Relaxed structures: SnO2

Films of SnO2 with (0001) faces were cut to different thicknesses. Each has the bulk's composition, and bare surfaces. The in-plane lattice was held at the bulk's, and all atoms relaxed.

SnO2 (P3221), relaxed in r2SCAN+rVV10:
{"group": "P3_221", "cell": {"a": 5.107, "c": 6.155}, "sites": [["O", "6c", 0.0253, 0.6594, 0.5893], ["Sn", "3a", 0, 0.4185, "1/3"]]}

The (0001) surface of SnO2 (P3221), 8.4 Å film, relaxed in r2SCAN:
12
Lattice="5.2738 0 0 -2.6369 4.5672 0 0 0 20.245" pbc="T T F"
O 1.64 1.597 7.088
O 4.112 0.495 7.872
Sn -0.042 2.077 7.865
O -1.179 3.519 8.41
Sn 2.385 0.67 8.761
O 0.981 1.864 9.669
O 3.17 0.083 10.576
Sn 0.864 2.836 11.484
O 2.816 2.781 11.835
Sn 3.496 1.075 12.38
O 0.152 1.254 12.373
O 0.434 3.945 13.157

The (0001) surface of SnO2 (P3221), 8.4 Å film, relaxed in PBEsol:
12
Lattice="5.2587 0 0 -2.6294 4.5542 0 0 0 20.245" pbc="T T F"
O 1.642 1.607 7.076
O 4.102 0.47 7.84
Sn -0.049 2.071 7.861
O -1.207 3.508 8.398
Sn 2.38 0.665 8.753
O 0.967 1.85 9.672
O 3.173 0.087 10.573
Sn 0.864 2.825 11.492
O 2.824 2.799 11.847
Sn 3.49 1.077 12.384
O 0.171 1.237 12.405
O 0.416 3.935 13.169

The (0001) surface of SnO2 (P3221), 8.4 Å film, relaxed in r2SCAN+rVV10:
12
Lattice="5.1057 0 0 -2.5528 4.4216 0 0 0 20.245" pbc="T T F"
O 1.615 1.541 7.054
O 3.976 0.372 7.84
Sn -0.084 2.013 7.78
O -1.252 3.374 8.455
Sn 2.295 0.645 8.79
O 0.887 1.83 9.632
O 3.077 0.147 10.613
Sn 0.847 2.757 11.455
O 2.81 2.772 11.79
O 0.243 1.164 12.405
Sn 3.404 1.079 12.465
O 0.41 3.794 13.191

The (0001) surface of SnO2 (P3221), 10.4 Å film, relaxed in r2SCAN:
15
Lattice="5.2738 0 0 -2.6369 4.5672 0 0 0 22.3333" pbc="T T F"
O 1.904 0.916 7.1
Sn 0.202 1.388 7.839
O 1.748 4.356 7.888
O -0.932 2.843 8.349
Sn 0.007 4.55 8.771
O 1.239 1.232 9.66
O 0.663 4.183 10.621
Sn 1.451 2.513 11.167
O 3.291 2.665 11.712
O 0.447 1.689 12.674
Sn 3.937 2.281 13.562
O 2.928 0.615 13.985
O 2.898 3.692 14.445
Sn 1.102 0.869 14.494
O -0.159 2.107 15.233

The (0001) surface of SnO2 (P3221), 10.4 Å film, relaxed in PBEsol:
15
Lattice="5.2587 0 0 -2.6294 4.5542 0 0 0 22.3333" pbc="T T F"
O 1.914 0.925 7.082
Sn 0.203 1.385 7.828
O 1.755 4.32 7.856
O -0.953 2.833 8.329
Sn 0.016 4.532 8.758
O 1.23 1.22 9.657
O 0.666 4.188 10.622
Sn 1.448 2.507 11.167
O 3.294 2.671 11.711
O 0.441 1.675 12.676
Sn 3.917 2.28 13.575
O 2.93 0.592 14.005
Sn 1.098 0.868 14.506
O 2.863 3.679 14.477
O -0.156 2.12 15.252

The (0001) surface of SnO2 (P3221), 10.4 Å film, relaxed in r2SCAN+rVV10:
15
Lattice="5.1057 0 0 -2.5528 4.4216 0 0 0 22.3333" pbc="T T F"
O 1.835 0.909 7.065
Sn 0.123 1.381 7.764
O 1.652 4.151 7.849
O -1.047 2.749 8.417
Sn 2.514 0.01 8.801
O 1.118 1.251 9.631
O 0.666 4.163 10.646
Sn 1.426 2.47 11.167
O 3.272 2.658 11.688
O 0.525 1.593 12.703
Sn -1.248 2.182 13.532
O 2.905 0.467 13.917
O 2.768 3.506 14.484
Sn 1.134 0.798 14.569
O -0.13 2.044 15.268

The (0001) surface of SnO2 (P3221), 12.5 Å film, relaxed in r2SCAN:
18
Lattice="5.2738 0 0 -2.6369 4.5672 0 0 0 24.4216" pbc="T T F"
O 1.474 1.796 7.33
Sn -0.216 2.309 8.074
O 3.939 0.723 8.186
O -1.33 3.753 8.669
Sn 2.209 0.91 9.058
O 0.783 2.109 9.869
O 2.933 0.365 10.948
Sn 0.726 3.108 11.645
O 2.667 3.028 11.855
O 0.03 1.539 12.566
Sn 3.363 1.46 12.776
O 0.297 4.202 13.473
O 3.42 2.458 14.552
Sn -0.428 3.658 15.364
O 1.307 0.814 15.753
O 1.302 3.844 16.236
Sn 2.421 2.259 16.348
O -1.163 2.771 17.092

The (0001) surface of SnO2 (P3221), 12.5 Å film, relaxed in PBEsol:
18
Lattice="5.2587 0 0 -2.6294 4.5542 0 0 0 24.4216" pbc="T T F"
O 1.478 1.797 7.309
O 3.931 0.689 8.149
Sn -0.221 2.295 8.06
O -1.357 3.735 8.649
Sn 2.204 0.897 9.043
O 0.768 2.087 9.864
O 2.93 0.365 10.944
Sn 0.732 3.092 11.643
O 2.683 3.035 11.836
O 0.053 1.519 12.585
Sn 3.361 1.462 12.779
O 0.3 4.189 13.478
O 3.397 2.467 14.558
Sn -0.425 3.657 15.379
O 1.272 0.82 15.773
O 1.301 3.865 16.272
Sn 2.409 2.259 16.362
O -1.152 2.757 17.113

The (0001) surface of SnO2 (P3221), 12.5 Å film, relaxed in r2SCAN+rVV10:
18
Lattice="5.1057 0 0 -2.5528 4.4216 0 0 0 24.4216" pbc="T T F"
O 1.468 1.717 7.279
Sn -0.239 2.209 7.978
O 3.825 0.565 8.129
O -1.394 3.575 8.672
Sn 2.137 0.845 9.056
O 0.71 2.036 9.823
O 2.849 0.384 10.946
Sn 0.73 2.989 11.607
O 2.678 2.993 11.819
O 0.125 1.429 12.602
Sn 3.282 1.432 12.814
O 0.297 4.038 13.476
O 3.263 2.386 14.599
Sn -0.416 3.577 15.366
O 1.159 0.846 15.75
O 1.273 3.857 16.293
Sn 2.314 2.212 16.443
O -1.084 2.704 17.142

The (0001) surface of SnO2 (P3221), 14.6 Å film, relaxed in r2SCAN:
21
Lattice="5.2738 0 0 -2.6369 4.5672 0 0 0 26.5099" pbc="T T F"
O 1.914 1.455 7.15
O 4.38 0.333 7.918
Sn 0.208 1.926 7.882
O -0.912 3.381 8.429
Sn 2.655 0.529 8.829
O 1.223 1.745 9.704
O 3.356 0.164 10.678
Sn 1.364 3.003 11.248
O 3.251 3.102 11.694
O 0.602 2.017 12.756
Sn -1.272 2.203 13.255
O 3.226 0.488 13.754
O -1.675 3.303 14.816
Sn 1.991 0.32 15.262
O 0.817 1.742 15.831
O 0.514 4.381 16.806
Sn 0.852 2.533 17.681
O 2.802 2.48 18.081
Sn 3.502 0.783 18.628
O 0.158 0.941 18.592
O 0.42 3.637 19.36

The (0001) surface of SnO2 (P3221), 14.6 Å film, relaxed in PBEsol:
21
Lattice="5.2587 0 0 -2.6294 4.5542 0 0 0 26.5099" pbc="T T F"
O 1.908 1.457 7.135
O 4.362 0.301 7.884
Sn 0.193 1.912 7.874
O -0.949 3.362 8.416
Sn 2.641 0.516 8.818
O 1.196 1.722 9.705
O 3.347 0.178 10.679
Sn 1.355 2.992 11.245
O 3.254 3.108 11.676
O 0.612 2.009 12.774
Sn -1.274 2.207 13.255
O 3.212 0.475 13.736
O -1.689 3.29 14.834
Sn 1.99 0.323 15.265
O 0.802 1.744 15.831
O 0.54 4.379 16.805
Sn 0.862 2.525 17.692
O 2.821 2.503 18.094
Sn 3.506 0.789 18.636
O 0.188 0.927 18.626
O 0.414 3.63 19.375
